Relaxed structures: LaPdP

In LaPdP, one La atom in 8 was replaced by Ca, Ba or Pr. All runs used one cell of 24 atoms, in which the atoms and the lattice relaxed.

LaPdP (P63/mmc), relaxed in OFR2 (VASP) (doubtful: the k-mesh, or the interpolation on it, may be too coarse):
{"group": "P6_3/mmc", "cell": {"a": 4.25, "c": 7.91}, "sites": [["La", "2a", 0, 0, 0], ["P", "2c", "1/3", "2/3", 0.25], ["Pd", "2d", "1/3", "2/3", 0.75]]}

LaPdP (P63/mmc), relaxed in LAK (VASP) (doubtful: the k-mesh, or the interpolation on it, may be too coarse):
{"group": "P6_3/mmc", "cell": {"a": 4.357, "c": 8.024}, "sites": [["La", "2a", 0, 0, 0], ["P", "2d", "1/3", "2/3", 0.75], ["Pd", "2c", "1/3", "2/3", 0.25]]}

LaPdP (P63/mmc), relaxed in HSE12s (our DFT code) (doubtful: the k-mesh, or the interpolation on it, may be too coarse):
{"group": "P6_3/mmc", "cell": {"a": 4.279, "c": 7.925}, "sites": [["La", "2a", 0, 0, 0], ["P", "2c", "1/3", "2/3", 0.25], ["Pd", "2d", "1/3", "2/3", 0.75]]}

LaPdP (P63/mmc), relaxed in vdW-DF-cx (SIESTA):
{"group": "P6_3/mmc", "cell": {"a": 4.268, "c": 7.908}, "sites": [["La", "2a", 0, 0, 0], ["P", "2d", "1/3", "2/3", 0.75], ["Pd", "2c", "1/3", "2/3", 0.25]]}

Ca substituting for La in LaPdP (P63/mmc), 1 in 8, relaxed in r2SCAN (our DFT code) (doubtful: the k-mesh, or the interpolation on it, may be too coarse):
{"group": "P-3m1", "cell": {"a": 8.515, "c": 8.015}, "sites": [["Ca", "1a", 0, 0, 0], ["La", "1b", 0, 0, 0.5], ["La", "3e", 0, 0.5, 0], ["La", "3f", 0, 0.5, 0.5], ["P", "2d", "1/3", "2/3", 0.2503], ["P", "6i", 0.1658, 0.3316, 0.7478], ["Pd", "2d", "1/3", "2/3", 0.7506], ["Pd", "6i", 0.1667, 0.3334, 0.2461]]}

Ca substituting for La in LaPdP (P63/mmc), 1 in 8, relaxed in PBEsol (our DFT code) (doubtful: the k-mesh, or the interpolation on it, may be too coarse):
{"group": "P-3m1", "cell": {"a": 8.42, "c": 7.919}, "sites": [["Ca", "1a", 0, 0, 0], ["La", "1b", 0, 0, 0.5], ["La", "3e", 0, 0.5, 0], ["La", "3f", 0, 0.5, 0.5], ["P", "2d", "1/3", "2/3", 0.2512], ["P", "6i", 0.1659, 0.3318, 0.7471], ["Pd", "2d", "1/3", "2/3", 0.7511], ["Pd", "6i", 0.1667, 0.3333, 0.2457]]}

Ca substituting for La in LaPdP (P63/mmc), 1 in 8, relaxed in OFR2 (VASP) (doubtful: the k-mesh, or the interpolation on it, may be too coarse):
{"group": "P-3m1", "cell": {"a": 8.458, "c": 7.934}, "sites": [["Ca", "1a", 0, 0, 0], ["La", "1b", 0, 0, 0.5], ["La", "3e", 0, 0.5, 0], ["La", "3f", 0, 0.5, 0.5], ["P", "2d", "1/3", "2/3", 0.2508], ["P", "6i", 0.1659, 0.3317, 0.7473], ["Pd", "2d", "1/3", "2/3", 0.751], ["Pd", "6i", 0.1668, 0.3336, 0.246]]}

Ca substituting for La in LaPdP (P63/mmc), 1 in 8, relaxed in HSE06 (our DFT code) (doubtful: the k-mesh, or the interpolation on it, may be too coarse):
{"group": "P-3m1", "cell": {"a": 8.511, "c": 7.959}, "sites": [["Ca", "1a", 0, 0, 0], ["La", "1b", 0, 0, 0.5], ["La", "3e", 0, 0.5, 0], ["La", "3f", 0, 0.5, 0.5], ["P", "2d", "1/3", "2/3", 0.751], ["P", "6i", 0.1661, 0.3322, 0.2534], ["Pd", "2d", "1/3", "2/3", 0.2495], ["Pd", "6i", 0.1666, 0.3333, 0.7538]]}

Ca substituting for La in LaPdP (P63/mmc), 1 in 8, relaxed in HSE12s (our DFT code) (doubtful: the k-mesh, or the interpolation on it, may be too coarse):
{"group": "P-3m1", "cell": {"a": 8.515, "c": 7.953}, "sites": [["Ca", "1a", 0, 0, 0], ["La", "1b", 0, 0, 0.5], ["La", "3e", 0, 0.5, 0], ["La", "3f", 0, 0.5, 0.5], ["P", "2d", "1/3", "2/3", 0.2487], ["P", "6i", 0.1662, 0.3324, 0.7466], ["Pd", "2d", "1/3", "2/3", 0.7504], ["Pd", "6i", 0.1665, 0.3331, 0.2461]]}

Ca substituting for La in LaPdP (P63/mmc), 1 in 8, relaxed in vdW-DF-cx (SIESTA):
{"group": "P-3m1", "cell": {"a": 8.5, "c": 7.911}, "sites": [["Ca", "1a", 0, 0, 0], ["La", "1b", 0, 0, 0.5], ["La", "3e", 0, 0.5, 0], ["La", "3f", 0, 0.5, 0.5], ["P", "2d", "1/3", "2/3", 0.2517], ["P", "6i", 0.1658, 0.3315, 0.7478], ["Pd", "2d", "1/3", "2/3", 0.7511], ["Pd", "6i", 0.1667, 0.3334, 0.2456]]}

Ba substituting for La in LaPdP (P63/mmc), 1 in 8, relaxed in r2SCAN (our DFT code) (doubtful: the k-mesh, or the interpolation on it, may be too coarse):
{"group": "P-3m1", "cell": {"a": 8.559, "c": 8.126}, "sites": [["Ba", "1a", 0, 0, 0], ["La", "1b", 0, 0, 0.5], ["La", "3e", 0, 0.5, 0], ["La", "3f", 0, 0.5, 0.5], ["P", "2d", "1/3", "2/3", 0.2399], ["P", "6i", 0.1684, 0.3368, 0.7388], ["Pd", "2d", "1/3", "2/3", 0.7488], ["Pd", "6i", 0.1685, 0.337, 0.2538]]}

Ba substituting for La in LaPdP (P63/mmc), 1 in 8, relaxed in PBEsol (our DFT code) (doubtful: the k-mesh, or the interpolation on it, may be too coarse):
{"group": "P-3m1", "cell": {"a": 8.458, "c": 8.027}, "sites": [["Ba", "1a", 0, 0, 0], ["La", "1b", 0, 0, 0.5], ["La", "3e", 0, 0.5, 0], ["La", "3f", 0, 0.5, 0.5], ["P", "2d", "1/3", "2/3", 0.2392], ["P", "6i", 0.1682, 0.3365, 0.738], ["Pd", "2d", "1/3", "2/3", 0.7501], ["Pd", "6i", 0.1682, 0.3363, 0.2537]]}

Ba substituting for La in LaPdP (P63/mmc), 1 in 8, relaxed in OFR2 (VASP) (doubtful: the k-mesh, or the interpolation on it, may be too coarse):
{"group": "P-3m1", "cell": {"a": 8.499, "c": 8.04}, "sites": [["Ba", "1a", 0, 0, 0], ["La", "1b", 0, 0, 0.5], ["La", "3e", 0, 0.5, 0], ["La", "3f", 0, 0.5, 0.5], ["P", "2d", "1/3", "2/3", 0.2394], ["P", "6i", 0.1683, 0.3366, 0.7386], ["Pd", "2d", "1/3", "2/3", 0.7494], ["Pd", "6i", 0.1684, 0.3368, 0.2539]]}

Ba substituting for La in LaPdP (P63/mmc), 1 in 8, relaxed in LAK (VASP) (doubtful: the k-mesh, or the interpolation on it, may be too coarse):
{"group": "P-3m1", "cell": {"a": 8.721, "c": 8.156}, "sites": [["Ba", "1a", 0, 0, 0], ["La", "1b", 0, 0, 0.5], ["La", "3e", 0, 0.5, 0], ["La", "3f", 0, 0.5, 0.5], ["P", "2d", "1/3", "2/3", 0.7607], ["P", "6i", 0.1686, 0.3372, 0.2616], ["Pd", "2d", "1/3", "2/3", 0.2523], ["Pd", "6i", 0.1689, 0.3377, 0.7463]]}

Ba substituting for La in LaPdP (P63/mmc), 1 in 8, relaxed in HSE06 (our DFT code) (doubtful: the k-mesh, or the interpolation on it, may be too coarse):
{"group": "P-3m1", "cell": {"a": 8.552, "c": 8.066}, "sites": [["Ba", "1a", 0, 0, 0], ["La", "1b", 0, 0, 0.5], ["La", "3e", 0, 0.5, 0], ["La", "3f", 0, 0.5, 0.5], ["P", "2d", "1/3", "2/3", 0.7621], ["P", "6i", 0.1685, 0.3369, 0.262], ["Pd", "2d", "1/3", "2/3", 0.2512], ["Pd", "6i", 0.1684, 0.3368, 0.7462]]}

Ba substituting for La in LaPdP (P63/mmc), 1 in 8, relaxed in HSE12s (our DFT code) (doubtful: the k-mesh, or the interpolation on it, may be too coarse):
{"group": "P-3m1", "cell": {"a": 8.558, "c": 8.058}, "sites": [["Ba", "1a", 0, 0, 0], ["La", "1b", 0, 0, 0.5], ["La", "3e", 0, 0.5, 0], ["La", "3f", 0, 0.5, 0.5], ["P", "2d", "1/3", "2/3", 0.7619], ["P", "6i", 0.1686, 0.3371, 0.2619], ["Pd", "2d", "1/3", "2/3", 0.2514], ["Pd", "6i", 0.1684, 0.3368, 0.7465]]}

Ba substituting for La in LaPdP (P63/mmc), 1 in 8, relaxed in vdW-DF-cx (SIESTA):
{"group": "P-3m1", "cell": {"a": 8.54, "c": 8.021}, "sites": [["Ba", "1a", 0, 0, 0], ["La", "1b", 0, 0, 0.5], ["La", "3e", 0, 0.5, 0], ["La", "3f", 0, 0.5, 0.5], ["P", "2d", "1/3", "2/3", 0.7604], ["P", "6i", 0.1682, 0.3363, 0.2617], ["Pd", "2d", "1/3", "2/3", 0.25], ["Pd", "6i", 0.1683, 0.3367, 0.7461]]}
